Relaxed structures: SrCu6F8

Biaxial strain was applied to SrCu6F8 in the (0001) plane. Positive strain is tensile. Indices refer to the conventional cell of the ordered crystal (R-3). The atoms and the rest of the lattice relaxed, so that the only stress is the imposed one.

SrCu6F8 (R-3), +0.75% biaxial strain in the (0001) plane, relaxed in r2SCAN (VASP):
{"group": "R-3", "cell": {"a": 8.607, "c": 8.754}, "sites": [["Cu", "18f", 0.0141, 0.8023, 0.3986], ["F", "6c", 0, 0, 0.2852], ["F", "18f", 0.0112, 0.2764, 0.1076], ["Sr", "3a", 0, 0, 0]]}

SrCu6F8 (R-3), +0.75% biaxial strain in the (0001) plane, relaxed in PBEsol (VASP):
{"group": "R-3", "cell": {"a": 8.543, "c": 8.775}, "sites": [["Cu", "18f", 0.0161, 0.8044, 0.3997], ["F", "6c", 0, 0, 0.283], ["F", "18f", 0.0101, 0.2771, 0.1063], ["Sr", "3a", 0, 0, 0]]}

SrCu6F8 (R-3), +1.5% biaxial strain in the (0001) plane, relaxed in r2SCAN (VASP):
{"group": "R-3", "cell": {"a": 8.671, "c": 8.678}, "sites": [["Cu", "18f", 0.0143, 0.8019, 0.3983], ["F", "6c", 0, 0, 0.2874], ["F", "18f", 0.0114, 0.2754, 0.108], ["Sr", "3a", 0, 0, 0]]}

SrCu6F8 (R-3), +1.5% biaxial strain in the (0001) plane, relaxed in PBEsol (VASP):
{"group": "R-3", "cell": {"a": 8.606, "c": 8.696}, "sites": [["Cu", "18f", 0.0167, 0.8038, 0.3997], ["F", "6c", 0, 0, 0.2855], ["F", "18f", 0.0101, 0.2759, 0.1065], ["Sr", "3a", 0, 0, 0]]}

SrCu6F8 (R-3), +2.25% biaxial strain in the (0001) plane, relaxed in r2SCAN (VASP):
{"group": "R-3", "cell": {"a": 8.735, "c": 8.597}, "sites": [["Cu", "18f", 0.0149, 0.8015, 0.3981], ["F", "6c", 0, 0, 0.2899], ["F", "18f", 0.0114, 0.2743, 0.1083], ["Sr", "3a", 0, 0, 0]]}

SrCu6F8 (R-3), +2.25% biaxial strain in the (0001) plane, relaxed in PBEsol (VASP):
{"group": "R-3", "cell": {"a": 8.67, "c": 8.616}, "sites": [["Cu", "18f", 0.0172, 0.8033, 0.3996], ["F", "6c", 0, 0, 0.288], ["F", "18f", 0.01, 0.2747, 0.1068], ["Sr", "3a", 0, 0, 0]]}

SrCu6F8 (R-3), +2.25% biaxial strain in the (0001) plane, other dimensions held, relaxed in r2SCAN (VASP):
{"group": "R-3", "cell": {"a": 8.735, "c": 8.84}, "sites": [["Cu", "18f", 0.0166, 0.8033, 0.3995], ["F", "6c", 0, 0, 0.2885], ["F", "18f", 0.0148, 0.2786, 0.1063], ["Sr", "3a", 0, 0, 0]]}

SrCu6F8 (R-3), +2.25% biaxial strain in the (0001) plane, other dimensions held, relaxed in PBEsol (VASP):
{"group": "R-3", "cell": {"a": 8.67, "c": 8.854}, "sites": [["Cu", "18f", 0.0173, 0.8046, 0.4009], ["F", "6c", 0, 0, 0.2865], ["F", "18f", 0.0133, 0.2791, 0.1049], ["Sr", "3a", 0, 0, 0]]}
